Relaxed structures: AuCuSn2

Films of AuCuSn2 with (11-20) faces were cut to different thicknesses. Each has the bulk's composition, and bare surfaces. Indices refer to the conventional cell of the ordered crystal (P-6m2). The in-plane lattice was held at the bulk's, and all atoms relaxed.

The (11-20) surface of AuCuSn2 (P-6m2), 4.3 Å film, relaxed in PBE:
16
Lattice="10.6962 0 0 0 7.4656 0 0 0 15.1552" pbc="T T F"
Sn 2.328 1.591 6.216
Sn 8.368 1.591 6.216
Sn 5.348 5.7 6.174
Sn 0 6.029 6.325
Cu 1.233 3.816 7.054
Cu 9.464 3.816 7.054
Au 3.877 3.659 7.335
Au 6.819 3.659 7.335
Au 3.877 7.392 7.82
Au 6.819 7.392 7.82
Cu 1.233 0.083 8.101
Cu 9.464 0.083 8.101
Sn 0 2.296 8.83
Sn 2.328 5.324 8.939
Sn 8.368 5.324 8.939
Sn 5.348 1.967 8.982

The (11-20) surface of AuCuSn2 (P-6m2), 6.5 Å film, relaxed in PBE:
24
Lattice="10.6962 0 0 0 7.4656 0 0 0 17.3104" pbc="T T F"
Sn 0 6.335 6.418
Sn 2.222 1.257 6.526
Sn 8.474 1.257 6.526
Au 3.849 3.634 6.702
Au 6.847 3.634 6.702
Cu 1.221 3.828 6.659
Cu 9.475 3.828 6.659
Sn 5.348 6.048 6.692
Au 3.833 0.037 8.655
Au 6.863 0.037 8.655
Sn 5.348 2.331 8.655
Sn 0 2.421 8.655
Sn 2.408 5.11 8.655
Sn 8.288 5.11 8.655
Cu 1.192 7.448 8.655
Cu 9.504 7.448 8.655
Au 3.849 3.634 10.609
Au 6.847 3.634 10.609
Sn 5.348 6.048 10.618
Cu 1.221 3.828 10.651
Cu 9.475 3.828 10.651
Sn 2.222 1.257 10.784
Sn 8.474 1.257 10.784
Sn 0 6.335 10.892

The (11-20) surface of AuCuSn2 (P-6m2), 8.6 Å film, relaxed in PBE:
32
Lattice="10.6962 0 0 0 7.4656 0 0 0 19.4656" pbc="T T F"
Sn 5.348 6.161 6.409
Sn 2.314 1.247 6.497
Sn 8.383 1.247 6.497
Au 3.9 3.694 6.628
Au 6.796 3.694 6.628
Sn 0 6.254 6.579
Cu 1.25 3.781 6.67
Cu 9.447 3.781 6.67
Au 3.901 0.008 8.539
Au 6.795 0.008 8.539
Sn 0 2.408 8.623
Sn 5.348 2.455 8.726
Sn 2.489 5.035 8.693
Sn 8.207 5.035 8.693
Cu 1.238 7.458 8.722
Cu 9.458 7.458 8.722
Cu 1.238 3.725 10.744
Cu 9.458 3.725 10.744
Sn 5.348 6.188 10.739
Sn 2.489 1.302 10.772
Sn 8.207 1.302 10.772
Sn 0 6.141 10.843
Au 3.901 3.741 10.927
Au 6.795 3.741 10.927
Cu 1.25 0.048 12.796
Cu 9.447 0.048 12.796
Au 3.9 7.427 12.838
Au 6.796 7.427 12.838
Sn 0 2.521 12.886
Sn 2.314 4.98 12.968
Sn 8.383 4.98 12.968
Sn 5.348 2.428 13.057

The (11-20) surface of AuCuSn2 (P-6m2), 10.8 Å film, relaxed in PBE:
40
Lattice="10.6962 0 0 0 7.4656 0 0 0 21.6208" pbc="T T F"
Sn 2.262 1.276 6.544
Sn 8.434 1.276 6.544
Sn 5.348 6.094 6.468
Sn 0 6.215 6.647
Au 3.88 3.679 6.669
Au 6.817 3.679 6.669
Cu 1.238 3.773 6.732
Cu 9.458 3.773 6.732
Au 3.904 0.007 8.527
Au 6.792 0.007 8.527
Sn 0 2.397 8.682
Sn 5.348 2.435 8.696
Sn 2.465 5.069 8.691
Sn 8.231 5.069 8.691
Cu 1.242 0.01 8.753
Cu 9.454 0.01 8.753
Sn 2.526 1.228 10.81
Sn 8.17 1.228 10.81
Cu 1.231 3.712 10.81
Cu 9.465 3.712 10.81
Au 3.894 3.769 10.81
Au 6.803 3.769 10.81
Sn 0 6.183 10.81
Sn 5.348 6.311 10.81
Cu 1.242 0.01 12.868
Cu 9.454 0.01 12.868
Sn 0 2.397 12.938
Sn 5.348 2.435 12.924
Sn 2.465 5.069 12.93
Sn 8.231 5.069 12.93
Au 3.904 0.007 13.094
Au 6.792 0.007 13.094
Cu 1.238 3.773 14.889
Cu 9.458 3.773 14.889
Au 3.88 3.679 14.952
Au 6.817 3.679 14.952
Sn 0 6.215 14.973
Sn 2.262 1.276 15.076
Sn 8.434 1.276 15.076
Sn 5.348 6.094 15.153
